Relaxed structures from a DFT study of Mo on Hf's site in HfO2 (Pca21)

They can include metastable forms and reference structures, such as a clean host or a free molecule. Learned potentials proposed many of the starting structures, and made any amorphous part.

A periodic cell (Hf63MoO128, charge -4), relaxed in r2SCAN:
192
Lattice="0 10.0601 10.1175 0 10.0601 -10.1175 -10.4923 10.0601 0" pbc="T T T"
O -1.25 10.247 -8.856
O -3.844 14.915 -8.865
O -6.451 15.292 -8.866
O -9.111 19.784 -8.773
O -7.153 17.947 -8.293
O -1.953 12.976 -8.242
Hf -0.197 8.93 -7.603
Hf -2.748 11.221 -7.63
Hf -5.402 13.931 -7.614
Hf -8.045 16.303 -7.578
O -1.403 10.263 -6.315
O -4.035 14.908 -6.329
O -6.658 15.278 -6.338
O -9.261 19.893 -6.281
O -0.704 7.883 -5.751
O -3.3 12.233 -5.756
O -5.929 12.918 -5.83
O -8.555 17.253 -5.756
O -3.331 17.267 -5.796
O -5.949 17.944 -5.767
O -0.698 13.003 -5.625
O -8.497 22.259 -5.58
Hf -2.428 8.897 -5.054
Hf -5.055 11.261 -5.068
Hf -7.69 13.915 -5.067
Hf -5.074 16.262 -5.053
Hf -7.699 18.966 -5.065
Hf -10.287 21.332 -5.089
Hf -2.458 13.93 -5.036
Hf -10.308 16.259 -5.017
O -6.435 10.223 -3.851
O -1.158 5.181 -3.768
O -3.818 9.886 -3.805
O -1.197 10.272 -3.804
O -9.006 14.918 -3.777
O -3.83 14.927 -3.783
O -6.432 15.267 -3.808
O -1.204 15.293 -3.786
O -9.08 19.941 -3.783
O -3.839 19.93 -3.806
O -6.461 20.328 -3.795
O -9.065 24.987 -3.765
O -7.101 12.869 -3.357
O -4.552 17.277 -3.253
O -1.922 17.922 -3.304
O -1.915 7.896 -3.243
O -4.54 12.242 -3.236
O -1.945 12.957 -3.192
O -9.786 17.286 -3.246
O -7.176 17.958 -3.235
O -9.818 22.292 -3.193
O -7.176 23.022 -3.185
Hf -8.075 11.206 -2.624
Hf -2.765 6.191 -2.518
Hf -5.418 8.898 -2.534
Hf -0.164 8.907 -2.543
Hf -2.797 11.25 -2.536
Hf -5.475 13.922 -2.489
Hf -0.175 13.938 -2.523
Hf -8.033 16.256 -2.478
Hf -2.802 16.288 -2.514
Hf -5.44 18.951 -2.526
Hf -8.058 21.318 -2.539
Hf -0.074 3.716 -2.393
O -1.584 20.144 -1.406
O -4.024 9.877 -1.276
O -6.62 10.33 -1.333
O -1.418 10.272 -1.276
O -4.042 14.884 -1.256
O -9.339 15.028 -1.25
O -6.635 15.306 -1.283
O -1.423 15.29 -1.263
O -9.298 19.958 -1.275
O -4.122 19.961 -1.267
O -6.698 20.325 -1.273
O -1.438 5.242 -1.248
O -8.704 12.529 -1.235
O -9.293 24.982 -1.247
O -0.707 2.894 -0.669
O -3.331 7.225 -0.726
O -5.963 7.923 -0.749
O -0.707 7.917 -0.724
O -3.338 12.24 -0.712
O -6.007 12.912 -0.656
O -0.709 12.94 -0.707
O -8.586 17.313 -0.703
O -3.352 17.273 -0.728
O -0.712 17.933 -0.717
O -5.96 17.958 -0.707
O -8.572 22.311 -0.708
O -3.337 22.295 -0.721
O -5.948 23.003 -0.714
O -8.581 27.362 -0.702
Hf -2.403 3.833 0.007
Hf -5.088 6.243 -0.011
Hf -2.451 8.904 -0.013
Hf -7.742 9.057 -0.014
Hf -5.081 11.236 -0.01
Hf -2.457 13.934 -0.006
Hf -5.115 16.237 -0.007
Hf -10.345 16.287 0.011
Hf -7.697 18.961 0
Hf -2.443 18.975 0.002
Hf -10.323 21.313 -0.013
Hf -5.084 21.313 -0.002
Hf -7.696 24.005 -0.005
Hf -10.303 26.362 0.024
Hf -7.848 13.666 0.193
Mo -9.717 11.475 0.298
O -6.4 10.218 1.244
O -1.202 10.26 1.241
O -9.08 19.952 1.233
O -1.233 5.252 1.265
O -3.81 9.892 1.256
O -9.117 14.923 1.319
O -3.833 14.912 1.266
O -6.465 15.292 1.293
O -1.212 15.277 1.262
O -3.854 19.929 1.253
O -6.454 20.319 1.251
O -9.064 24.964 1.276
O -4.531 7.218 1.794
O -1.919 7.893 1.792
O -4.559 12.245 1.827
O -1.924 12.924 1.793
O -9.772 17.281 1.819
O -4.546 17.26 1.82
O -1.912 17.927 1.814
O -7.167 17.966 1.824
O -9.789 22.305 1.795
O -4.528 22.295 1.803
O -7.148 22.984 1.78
O -9.813 27.295 1.854
O -7.171 13.004 2.063
O -9.96 12.096 2.382
Hf -2.798 6.197 2.511
Hf -5.428 8.888 2.534
Hf -0.178 8.887 2.504
Hf -8.104 11.255 2.515
Hf -2.805 11.254 2.528
Hf -0.169 13.934 2.526
Hf -8.026 16.255 2.532
Hf -2.792 16.269 2.537
Hf -5.404 18.957 2.516
Hf -8.028 21.304 2.498
Hf -0.186 3.865 2.577
Hf -5.406 13.95 2.564
O -1.419 10.235 3.748
O -9.265 19.921 3.728
O -1.414 5.239 3.797
O -4.024 9.878 3.783
O -6.626 10.246 3.785
O -9.262 14.904 3.832
O -4.018 14.92 3.81
O -6.635 15.32 3.821
O -1.412 15.28 3.802
O -4.022 19.946 3.78
O -6.649 20.318 3.761
O -9.294 24.956 3.81
O -0.695 7.891 4.314
O -3.313 12.236 4.348
O -0.723 12.899 4.278
O -8.566 17.264 4.347
O -3.322 17.28 4.341
O -5.929 17.96 4.332
O -8.557 22.298 4.265
O -5.896 12.974 4.426
Hf -7.68 18.949 5.024
Hf -10.322 21.274 4.978
Hf -2.446 8.885 5.051
Hf -5.078 11.238 5.05
Hf -7.676 13.934 5.092
Hf -2.406 13.914 5.098
Hf -10.313 16.281 5.085
Hf -5.059 16.278 5.073
O -9.093 19.914 6.233
O -1.204 10.252 6.258
O -3.804 14.914 6.326
O -6.431 15.298 6.339
O -9.788 22.295 6.66
O -7.162 17.959 6.846
O -4.56 12.242 6.87
O -1.897 12.902 6.886
O -9.8 17.284 6.881
O -4.53 17.277 6.868
Hf -0.192 8.946 7.621
Hf -2.805 11.229 7.589
Hf -5.409 13.931 7.594
Hf -8.06 16.32 7.627
O -4.052 14.932 8.845
O -9.241 19.935 8.764
O -6.668 15.303 8.854

A periodic cell (Hf63MoO128, charge -3, atomic moments summing to 1 μB), relaxed in r2SCAN:
192
Lattice="0 10.0601 10.1175 0 10.0601 -10.1175 -10.4923 10.0601 0" pbc="T T T"
O -1.225 10.277 -8.874
O -3.843 14.913 -8.862
O -6.454 15.288 -8.861
O -9.095 19.846 -8.806
O -1.94 12.968 -8.262
O -7.159 17.946 -8.306
Hf -0.183 8.938 -7.622
Hf -2.754 11.228 -7.627
Hf -5.41 13.924 -7.605
Hf -8.049 16.287 -7.576
O -1.401 10.259 -6.326
O -4.038 14.906 -6.329
O -6.662 15.274 -6.332
O -9.257 19.885 -6.291
O -0.705 7.887 -5.764
O -3.306 12.235 -5.762
O -5.935 12.915 -5.817
O -8.559 17.248 -5.759
O -3.329 17.263 -5.789
O -5.952 17.941 -5.779
O -0.701 12.989 -5.646
O -8.502 22.249 -5.607
Hf -2.431 8.896 -5.061
Hf -5.056 11.254 -5.068
Hf -7.694 13.914 -5.063
Hf -5.074 16.261 -5.052
Hf -7.701 18.955 -5.059
Hf -10.295 21.321 -5.089
Hf -2.457 13.927 -5.036
Hf -10.316 16.268 -5.028
O -1.173 5.188 -3.778
O -3.821 9.881 -3.804
O -6.438 10.223 -3.839
O -1.202 10.266 -3.808
O -9.029 14.91 -3.776
O -3.833 14.922 -3.785
O -6.439 15.267 -3.8
O -1.205 15.287 -3.787
O -9.084 19.935 -3.786
O -3.835 19.93 -3.803
O -6.461 20.319 -3.797
O -9.071 24.976 -3.771
O -1.917 7.892 -3.251
O -7.118 12.878 -3.336
O -4.549 17.278 -3.254
O -1.909 17.924 -3.293
O -4.546 12.237 -3.238
O -1.945 12.947 -3.2
O -9.791 17.279 -3.245
O -7.176 17.947 -3.24
O -9.816 22.289 -3.205
O -7.177 23.01 -3.196
Hf -8.068 11.201 -2.621
Hf -2.777 6.196 -2.524
Hf -5.417 8.893 -2.537
Hf -0.17 8.903 -2.542
Hf -2.803 11.246 -2.534
Hf -5.473 13.916 -2.488
Hf -0.18 13.927 -2.523
Hf -8.038 16.25 -2.483
Hf -2.803 16.285 -2.518
Hf -5.439 18.95 -2.524
Hf -8.06 21.31 -2.537
Hf -0.116 3.761 -2.448
O -1.571 20.148 -1.398
O -1.441 5.241 -1.258
O -4.037 9.875 -1.275
O -6.647 10.293 -1.303
O -1.425 10.265 -1.277
O -4.052 14.892 -1.255
O -6.664 15.277 -1.269
O -1.428 15.285 -1.262
O -9.304 19.952 -1.274
O -4.119 19.957 -1.265
O -6.699 20.318 -1.271
O -9.295 24.975 -1.252
O -9.336 14.986 -1.24
O -8.664 12.442 -1.145
O -0.714 2.886 -0.709
O -3.337 7.221 -0.727
O -5.961 7.907 -0.736
O -0.714 7.91 -0.724
O -3.342 12.241 -0.714
O -6.01 12.904 -0.657
O -0.713 12.933 -0.708
O -8.591 17.3 -0.708
O -3.348 17.273 -0.729
O -5.967 17.949 -0.714
O -0.701 17.933 -0.71
O -8.579 22.307 -0.711
O -3.339 22.294 -0.722
O -5.954 22.997 -0.716
O -8.569 27.335 -0.701
Hf -2.414 3.837 0.001
Hf -5.079 6.22 -0.005
Hf -2.455 8.9 -0.01
Hf -7.719 8.957 -0.022
Hf -5.083 11.237 -0.007
Hf -2.462 13.929 -0.003
Hf -5.114 16.241 -0.002
Hf -10.343 16.283 0.013
Hf -7.704 18.956 0
Hf -2.444 18.973 0
Hf -10.326 21.308 -0.009
Hf -5.085 21.311 -0.001
Hf -7.7 23.995 -0.003
Hf -10.316 26.342 0.022
Hf -7.851 13.722 0.162
Mo -9.86 11.525 0.296
O -6.44 10.238 1.241
O -1.212 10.259 1.243
O -9.082 19.951 1.239
O -1.231 5.247 1.26
O -3.828 9.884 1.257
O -9.111 14.941 1.327
O -3.835 14.914 1.265
O -6.466 15.292 1.29
O -1.215 15.281 1.265
O -3.845 19.934 1.254
O -6.453 20.316 1.254
O -9.071 24.963 1.275
O -4.537 7.214 1.799
O -1.923 7.892 1.794
O -4.564 12.241 1.823
O -1.931 12.923 1.797
O -9.777 17.287 1.819
O -4.547 17.265 1.816
O -1.912 17.947 1.818
O -7.168 17.968 1.821
O -9.794 22.303 1.799
O -4.531 22.296 1.806
O -7.154 22.981 1.786
O -9.802 27.31 1.836
O -7.187 12.994 2.016
O -9.94 12.085 2.356
Hf -2.797 6.199 2.517
Hf -5.428 8.892 2.531
Hf -0.18 8.89 2.51
Hf -8.077 11.238 2.534
Hf -2.81 11.246 2.528
Hf -0.177 13.928 2.529
Hf -8.029 16.268 2.541
Hf -2.796 16.277 2.535
Hf -5.406 18.958 2.521
Hf -8.035 21.302 2.506
Hf -0.18 3.868 2.569
Hf -5.414 13.945 2.557
O -9.271 19.924 3.743
O -1.413 5.231 3.793
O -4.032 9.875 3.784
O -6.63 10.242 3.786
O -1.422 10.238 3.757
O -9.266 14.901 3.831
O -4.027 14.919 3.803
O -6.642 15.311 3.817
O -1.418 15.283 3.798
O -4.024 19.944 3.78
O -6.653 20.317 3.769
O -9.299 24.959 3.806
O -0.697 7.889 4.317
O -3.321 12.234 4.342
O -0.725 12.903 4.287
O -3.327 17.279 4.339
O -5.937 17.957 4.333
O -8.563 22.297 4.281
O -5.91 12.959 4.405
O -8.57 17.263 4.355
Hf -7.684 18.947 5.032
Hf -10.328 21.28 4.994
Hf -2.444 8.882 5.059
Hf -5.076 11.236 5.056
Hf -7.681 13.925 5.085
Hf -2.425 13.915 5.08
Hf -10.317 16.279 5.086
Hf -5.065 16.273 5.067
O -1.2 10.25 6.269
O -3.815 14.913 6.321
O -6.441 15.293 6.335
O -9.096 19.91 6.255
O -9.791 22.298 6.695
O -4.561 12.24 6.867
O -1.915 12.908 6.87
O -9.796 17.275 6.89
O -4.539 17.273 6.868
O -7.165 17.955 6.857
Hf -0.179 8.943 7.636
Hf -2.801 11.227 7.591
Hf -5.415 13.924 7.593
Hf -8.055 16.292 7.607
O -4.049 14.921 8.844
O -9.22 19.952 8.812
O -6.668 15.295 8.855

A periodic cell (Hf63MoO128, charge -1, atomic moments summing to 2.8 μB), relaxed in r2SCAN:
192
Lattice="0 10.0601 10.1175 0 10.0601 -10.1175 -10.4923 10.0601 0" pbc="T T T"
O -1.224 10.25 -8.865
O -3.833 14.903 -8.856
O -6.453 15.276 -8.853
O -9.066 19.913 -8.816
O -1.924 12.938 -8.276
O -7.166 17.948 -8.3
Hf -0.18 8.9 -7.598
Hf -2.783 11.228 -7.601
Hf -5.414 13.916 -7.586
Hf -8.045 16.269 -7.58
O -1.411 10.252 -6.324
O -4.043 14.903 -6.322
O -6.667 15.272 -6.323
O -9.283 19.925 -6.307
O -0.704 7.886 -5.771
O -3.322 12.228 -5.772
O -5.948 12.915 -5.778
O -8.574 17.257 -5.767
O -3.337 17.269 -5.783
O -5.956 17.944 -5.775
O -0.702 12.937 -5.734
O -8.551 22.278 -5.723
Hf -2.443 8.885 -5.058
Hf -5.069 11.235 -5.056
Hf -5.075 16.265 -5.054
Hf -7.704 18.943 -5.05
Hf -10.316 21.298 -5.054
Hf -7.698 13.91 -5.045
Hf -2.456 13.91 -5.045
Hf -10.324 16.259 -5.046
O -1.202 5.207 -3.783
O -3.827 9.871 -3.796
O -6.449 10.241 -3.797
O -1.206 10.247 -3.795
O -9.067 14.908 -3.792
O -3.829 14.907 -3.79
O -6.449 15.277 -3.794
O -1.205 15.27 -3.787
O -9.079 19.931 -3.786
O -3.83 19.927 -3.794
O -6.456 20.307 -3.791
O -9.073 24.966 -3.783
O -1.909 17.921 -3.283
O -1.919 7.885 -3.246
O -4.538 12.232 -3.247
O -7.156 12.909 -3.249
O -1.925 12.918 -3.232
O -9.789 17.266 -3.244
O -4.546 17.263 -3.246
O -7.17 17.947 -3.245
O -9.796 22.289 -3.232
O -7.168 22.984 -3.235
Hf -0.175 3.821 -2.492
Hf -2.791 6.196 -2.521
Hf -5.418 8.888 -2.522
Hf -0.175 8.885 -2.525
Hf -8.064 11.22 -2.517
Hf -2.797 11.232 -2.524
Hf -5.422 13.911 -2.525
Hf -0.174 13.918 -2.519
Hf -8.047 16.26 -2.526
Hf -2.791 16.271 -2.522
Hf -5.423 18.946 -2.521
Hf -8.046 21.298 -2.523
O -1.528 20.181 -1.353
O -1.418 5.224 -1.256
O -4.034 9.871 -1.265
O -1.418 10.246 -1.268
O -6.641 10.263 -1.265
O -9.283 14.918 -1.264
O -4.041 14.9 -1.264
O -6.659 15.284 -1.266
O -1.421 15.27 -1.261
O -9.295 19.934 -1.264
O -4.092 19.943 -1.259
O -6.686 20.303 -1.263
O -9.288 24.956 -1.257
O -8.54 12.269 -0.75
O -0.708 2.87 -0.716
O -3.333 7.205 -0.72
O -5.956 7.886 -0.721
O -0.708 7.888 -0.715
O -3.327 12.23 -0.715
O -5.938 12.932 -0.708
O -0.709 12.915 -0.712
O -8.581 17.268 -0.717
O -3.335 17.267 -0.727
O -5.961 17.943 -0.715
O -0.704 17.922 -0.709
O -8.577 22.294 -0.712
O -3.333 22.284 -0.712
O -5.955 22.977 -0.718
O -8.56 27.299 -0.692
Hf -2.425 3.829 0.009
Hf -5.074 6.199 0.002
Hf -7.707 8.9 -0.012
Hf -2.453 8.885 0.003
Hf -5.078 11.235 0.001
Hf -7.693 13.932 0.004
Hf -2.454 13.917 0.006
Hf -10.326 16.261 0.003
Hf -5.067 16.267 0.002
Hf -7.702 18.944 0.008
Hf -2.448 18.955 0.002
Hf -10.322 21.295 0.004
Hf -5.083 21.295 0.007
Hf -7.696 23.979 0.005
Hf -10.318 26.324 0.013
Mo -10.173 11.32 0.185
O -1.215 5.235 1.273
O -3.832 9.876 1.263
O -6.454 10.248 1.265
O -1.21 10.247 1.257
O -9.083 14.899 1.272
O -3.83 14.904 1.267
O -6.452 15.285 1.267
O -1.206 15.272 1.269
O -9.08 19.933 1.26
O -3.839 19.928 1.264
O -6.458 20.304 1.266
O -9.074 24.955 1.273
O -4.543 7.206 1.807
O -1.923 7.889 1.81
O -4.543 12.235 1.814
O -7.166 12.917 1.81
O -1.919 12.914 1.811
O -9.786 17.264 1.812
O -4.54 17.264 1.813
O -7.167 17.946 1.818
O -1.913 17.944 1.824
O -9.789 22.292 1.811
O -4.538 22.292 1.815
O -7.159 22.973 1.807
O -9.792 27.318 1.823
O -9.789 12.248 1.99
Hf -2.805 6.203 2.53
Hf -5.425 8.883 2.532
Hf -0.176 8.887 2.528
Hf -2.799 11.234 2.536
Hf -5.422 13.917 2.535
Hf -0.172 13.914 2.54
Hf -8.046 16.264 2.542
Hf -2.793 16.267 2.537
Hf -5.415 18.947 2.532
Hf -8.041 21.293 2.531
Hf -0.193 3.891 2.567
Hf -8.027 11.236 2.562
O -1.427 5.228 3.808
O -4.043 9.874 3.792
O -6.657 10.243 3.802
O -1.417 10.242 3.78
O -9.29 14.916 3.813
O -4.043 14.903 3.796
O -6.664 15.277 3.796
O -1.421 15.276 3.799
O -9.284 19.932 3.78
O -4.034 19.931 3.792
O -6.66 20.306 3.793
O -9.292 24.962 3.799
O -0.703 7.886 4.328
O -3.329 12.234 4.342
O -5.952 12.915 4.34
O -0.709 12.911 4.334
O -8.574 17.268 4.347
O -3.329 17.261 4.344
O -5.949 17.946 4.34
O -8.571 22.296 4.326
Hf -2.443 8.884 5.066
Hf -5.07 11.234 5.07
Hf -7.695 13.921 5.077
Hf -2.443 13.911 5.073
Hf -10.322 16.283 5.092
Hf -5.073 16.265 5.067
Hf -7.696 18.951 5.068
Hf -10.316 21.288 5.055
O -1.201 10.249 6.297
O -3.827 14.904 6.322
O -6.449 15.276 6.327
O -9.08 19.941 6.3
O -9.78 22.3 6.843
O -4.552 12.235 6.866
O -1.921 12.907 6.868
O -9.787 17.269 6.887
O -4.539 17.264 6.872
O -7.162 17.946 6.872
Hf -0.18 8.915 7.624
Hf -2.795 11.219 7.599
Hf -5.413 13.915 7.597
Hf -8.049 16.273 7.605
O -9.226 19.871 8.817
O -4.037 14.901 8.852
O -6.661 15.276 8.852

A periodic cell (Hf63MoO128, charge +1, atomic moments summing to 0.9 μB), relaxed in r2SCAN:
192
Lattice="0 10.0601 10.1175 0 10.0601 -10.1175 -10.4923 10.0601 0" pbc="T T T"
O -1.153 10.297 -8.87
O -9.083 19.926 -8.863
O -3.829 14.901 -8.848
O -6.453 15.275 -8.845
O -1.923 12.93 -8.291
O -7.162 17.945 -8.298
Hf -0.164 8.885 -7.586
Hf -2.799 11.249 -7.566
Hf -5.426 13.913 -7.571
Hf -8.043 16.255 -7.573
O -1.415 10.241 -6.333
O -4.039 14.903 -6.317
O -6.663 15.275 -6.315
O -9.282 19.936 -6.331
O -0.703 7.888 -5.778
O -3.334 12.237 -5.767
O -5.955 12.914 -5.765
O -0.713 12.901 -5.794
O -8.574 17.264 -5.772
O -3.326 17.262 -5.77
O -5.949 17.945 -5.77
O -8.6 22.311 -5.833
Hf -2.449 8.886 -5.05
Hf -7.698 13.915 -5.05
Hf -10.32 16.27 -5.052
Hf -10.32 21.289 -5.052
Hf -5.075 11.23 -5.045
Hf -2.451 13.915 -5.045
Hf -5.072 16.262 -5.044
Hf -7.693 18.939 -5.043
O -1.2 5.22 -3.788
O -3.83 9.871 -3.786
O -1.206 10.244 -3.795
O -6.456 10.252 -3.781
O -9.079 14.9 -3.785
O -3.83 14.9 -3.787
O -6.453 15.272 -3.786
O -1.207 15.275 -3.791
O -9.074 19.935 -3.797
O -3.826 19.936 -3.787
O -6.449 20.303 -3.79
O -9.076 24.961 -3.792
O -9.78 22.299 -3.26
O -7.163 22.964 -3.254
O -1.915 7.879 -3.246
O -4.543 12.232 -3.239
O -7.17 12.921 -3.231
O -1.914 12.91 -3.248
O -9.782 17.262 -3.24
O -4.537 17.264 -3.24
O -7.159 17.943 -3.241
O -1.916 17.952 -3.229
Hf -0.154 3.865 -2.547
Hf -2.791 6.198 -2.511
Hf -5.418 8.878 -2.519
Hf -0.174 8.883 -2.522
Hf -8.033 11.24 -2.522
Hf -2.797 11.233 -2.516
Hf -5.416 13.917 -2.516
Hf -0.172 13.911 -2.518
Hf -8.038 16.268 -2.517
Hf -2.798 16.262 -2.515
Hf -5.413 18.948 -2.516
Hf -8.042 21.289 -2.516
O -1.412 5.145 -1.253
O -4.049 9.871 -1.257
O -6.693 10.225 -1.255
O -1.421 10.237 -1.259
O -9.283 14.881 -1.253
O -4.043 14.904 -1.255
O -6.66 15.277 -1.258
O -1.417 15.276 -1.261
O -9.288 19.926 -1.258
O -4.023 19.934 -1.258
O -6.658 20.305 -1.258
O -9.287 24.97 -1.26
O -0.683 2.74 -0.708
O -3.321 7.192 -0.708
O -5.946 7.882 -0.706
O -0.713 7.863 -0.724
O -8.618 12.209 -0.674
O -3.339 12.238 -0.713
O -5.984 12.896 -0.721
O -0.708 12.91 -0.717
O -8.573 17.251 -0.706
O -3.325 17.269 -0.709
O -5.95 17.946 -0.712
O -0.708 17.95 -0.716
O -8.58 22.294 -0.719
O -3.331 22.299 -0.715
O -5.955 22.973 -0.716
O -8.591 27.355 -0.738
Hf -2.479 3.849 0.03
Hf -5.074 6.198 0.009
Hf -7.68 8.863 0.033
Hf -2.449 8.882 0.015
Hf -5.071 11.232 0.012
Mo -10.291 11.253 0.006
Hf -7.69 13.931 0.017
Hf -2.448 13.915 0.013
Hf -10.317 16.26 0.013
Hf -5.07 16.27 0.015
Hf -7.693 18.942 0.014
Hf -2.44 18.952 0.01
Hf -10.319 21.291 0.013
Hf -5.073 21.293 0.013
Hf -7.698 23.97 0.012
Hf -10.322 26.321 0.008
O -1.204 5.21 1.27
O -3.827 9.871 1.272
O -6.446 10.241 1.274
O -1.203 10.241 1.272
O -9.085 14.882 1.279
O -3.829 14.905 1.271
O -6.459 15.264 1.266
O -1.207 15.284 1.271
O -9.071 19.93 1.277
O -3.804 19.947 1.273
O -6.443 20.301 1.273
O -9.076 24.966 1.266
O -9.832 12.173 1.702
O -4.539 7.198 1.818
O -1.913 7.883 1.819
O -4.547 12.233 1.813
O -7.187 12.906 1.812
O -1.918 12.916 1.816
O -9.788 17.256 1.815
O -4.537 17.267 1.817
O -7.16 17.941 1.818
O -1.914 17.972 1.815
O -9.786 22.292 1.818
O -4.54 22.3 1.814
O -7.165 22.973 1.819
O -9.779 27.324 1.81
Hf -0.185 3.864 2.542
Hf -2.796 6.209 2.545
Hf -5.406 8.879 2.546
Hf -0.17 8.884 2.545
Hf -8.019 11.207 2.535
Hf -2.793 11.234 2.54
Hf -5.419 13.914 2.545
Hf -0.173 13.914 2.538
Hf -8.045 16.266 2.544
Hf -2.795 16.27 2.54
Hf -5.416 18.945 2.548
Hf -8.043 21.292 2.545
O -1.41 5.204 3.79
O -4.039 9.874 3.803
O -6.664 10.243 3.798
O -1.417 10.246 3.805
O -9.292 14.904 3.798
O -4.043 14.904 3.798
O -6.669 15.27 3.797
O -1.418 15.276 3.799
O -9.287 19.928 3.818
O -4.041 19.936 3.802
O -6.665 20.304 3.804
O -9.286 24.963 3.799
O -0.709 7.883 4.35
O -3.33 12.236 4.344
O -5.96 12.907 4.34
O -0.703 12.914 4.348
O -8.575 17.261 4.346
O -3.329 17.266 4.343
O -5.953 17.946 4.352
O -8.574 22.29 4.352
Hf -2.452 8.887 5.072
Hf -5.069 11.236 5.076
Hf -7.7 13.911 5.065
Hf -2.449 13.915 5.068
Hf -10.319 16.263 5.07
Hf -5.073 16.264 5.073
Hf -7.695 18.941 5.075
Hf -10.32 21.295 5.076
O -1.204 10.243 6.342
O -3.823 14.904 6.331
O -6.453 15.273 6.325
O -9.068 19.92 6.37
O -4.532 12.239 6.876
O -1.903 12.916 6.88
O -9.787 17.263 6.873
O -4.534 17.258 6.883
O -7.157 17.94 6.875
O -9.773 22.298 6.87
Hf -0.184 8.874 7.603
Hf -2.793 11.243 7.6
Hf -5.425 13.915 7.597
Hf -8.042 16.258 7.592
O -1.386 10.285 8.888
O -4.046 14.899 8.86
O -6.669 15.277 8.86
O -9.358 20.024 8.9
